Relaxed structures: InGaO3

Biaxial strain was applied to InGaO3 in the (100) plane. Positive strain is tensile. Indices refer to the conventional cell of the ordered crystal (Cm). The atoms and the rest of the lattice relaxed, so that the only stress is the imposed one.

InGaO3 (Cm), -3% biaxial strain in the (100) plane, relaxed in PBE (VASP):
{"group": "Cm", "cell": {"a": 13.123, "b": 3.129, "c": 6.252, "beta": 104.12}, "sites": [["Ga", "2a", 0.1541, 0.5, 0.3163], ["Ga", "2a", 0.4079, 0.5, 0.2033], ["In", "2a", 0.1081, 0, 0.8085], ["In", "2a", 0.3445, 0, 0.6762], ["O", "2a", 0.0068, 0.5, 0.7435], ["O", "2a", 0.1638, 0, 0.1389], ["O", "2a", 0.1723, 0, 0.5398], ["O", "2a", 0.3249, 0.5, 0.9082], ["O", "2a", 0.3256, 0.5, 0.4174], ["O", "2a", 0.492, 0, 0.2478]]}

InGaO3 (Cm), -1.5% biaxial strain in the (100) plane, relaxed in PBE (VASP):
{"group": "Cm", "cell": {"a": 12.818, "b": 3.177, "c": 6.349, "beta": 105.08}, "sites": [["Ga", "2a", 0.1527, 0.5, 0.3157], ["Ga", "2a", 0.4042, 0.5, 0.199], ["In", "2a", 0.1162, 0, 0.8142], ["In", "2a", 0.3464, 0, 0.6732], ["O", "2a", 0.0123, 0.5, 0.7525], ["O", "2a", 0.1635, 0, 0.1436], ["O", "2a", 0.1706, 0, 0.5363], ["O", "2a", 0.3195, 0.5, 0.9022], ["O", "2a", 0.3265, 0.5, 0.4194], ["O", "2a", 0.488, 0, 0.2438]]}

InGaO3 (Cm), +1.5% biaxial strain in the (100) plane, relaxed in PBE (VASP):
{"group": "Cm", "cell": {"a": 12.271, "b": 3.274, "c": 6.542, "beta": 106.42}, "sites": [["Ga", "2a", 0.1015, 0, 0.8091], ["Ga", "2a", 0.3494, 0, 0.6863], ["In", "2a", 0.1507, 0.5, 0.3379], ["In", "2a", 0.3698, 0.5, 0.1741], ["O", "2a", 0.0188, 0.5, 0.7632], ["O", "2a", 0.1711, 0, 0.5783], ["O", "2a", 0.1904, 0, 0.1039], ["O", "2a", 0.3326, 0.5, 0.4672], ["O", "2a", 0.3369, 0.5, 0.8495], ["O", "2a", 0.4786, 0, 0.2305]]}

InGaO3 (Cm), +3% biaxial strain in the (100) plane, relaxed in PBE (VASP):
{"group": "Cm", "cell": {"a": 12.052, "b": 3.323, "c": 6.639, "beta": 106.94}, "sites": [["Ga", "2a", 0.1029, 0, 0.8127], ["Ga", "2a", 0.3504, 0, 0.6879], ["In", "2a", 0.149, 0.5, 0.3477], ["In", "2a", 0.3637, 0.5, 0.1683], ["O", "2a", 0.0214, 0.5, 0.7635], ["O", "2a", 0.1703, 0, 0.5797], ["O", "2a", 0.195, 0, 0.1024], ["O", "2a", 0.3329, 0.5, 0.4664], ["O", "2a", 0.3393, 0.5, 0.8472], ["O", "2a", 0.4751, 0, 0.2241]]}

InGaO3 (Cm), +3% biaxial strain in the (100) plane, other dimensions held, relaxed in PBE (VASP):
{"group": "Cm", "cell": {"a": 12.559, "b": 3.323, "c": 6.639, "beta": 106.27}, "sites": [["Ga", "2a", 0.0982, 0, 0.8059], ["Ga", "2a", 0.3484, 0, 0.6873], ["In", "2a", 0.1518, 0.5, 0.3347], ["In", "2a", 0.376, 0.5, 0.1781], ["O", "2a", 0.0167, 0.5, 0.7566], ["O", "2a", 0.1734, 0, 0.5822], ["O", "2a", 0.1822, 0, 0.1004], ["O", "2a", 0.3298, 0.5, 0.4619], ["O", "2a", 0.3426, 0.5, 0.8534], ["O", "2a", 0.4807, 0, 0.2394]]}
